Relaxed structures: TiC

In TiC, every Ti atom was replaced by Zr, Pd or Hf. Each began in the structure of TiC, and the atoms and the lattice relaxed within its symmetry.

PdC (Fm-3m), unstable to distortion according to a learned potential, relaxed in PBE (Quantum ESPRESSO):
{"group": "Fm-3m", "cell": {"a": 4.431}, "sites": [["C", "4b", 0, 0, 0.5], ["Pd", "4a", 0, 0, 0]]}

ZrC (Fm-3m), held on the lattice of TiC, relaxed in PBE (Quantum ESPRESSO):
{"group": "Fm-3m", "cell": {"a": 4.332}, "sites": [["C", "4a", 0, 0, 0], ["Zr", "4b", 0, 0, 0.5]]}
